Relaxed structures: Sn5Se7

In Sn5Se7, every Sn atom was replaced by Si, Ge or Pb. Each began in the structure of Sn5Se7, and the atoms and the lattice relaxed within its symmetry.

Sn5Se7 (C2/m), relaxed in PBEsol (VASP):
{"group": "C2/m", "cell": {"a": 13.078, "b": 4.014, "c": 12.279, "beta": 104.36}, "sites": [["Se", "2d", 0, 0.5, 0.5], ["Se", "4i", 0.0179, 0, 0.7865], ["Se", "4i", 0.1513, 0.5, 0.042], ["Se", "4i", 0.2305, 0.5, 0.3578], ["Sn", "2a", 0, 0, 0], ["Sn", "4i", 0.1238, 0, 0.4369], ["Sn", "4i", 0.1734, 0.5, 0.8175]]}

Ge5Se7 (C2/m), held on the lattice of Sn5Se7, relaxed in PBEsol (VASP):
{"group": "C2/m", "cell": {"a": 13.078, "b": 4.014, "c": 12.278, "beta": 104.38}, "sites": [["Ge", "2a", 0, 0, 0], ["Ge", "4i", 0.1302, 0, 0.4561], ["Ge", "4i", 0.1624, 0.5, 0.8471], ["Se", "2d", 0, 0.5, 0.5], ["Se", "4i", 0.026, 0, 0.8026], ["Se", "4i", 0.1413, 0.5, 0.0481], ["Se", "4i", 0.2192, 0.5, 0.3693]]}
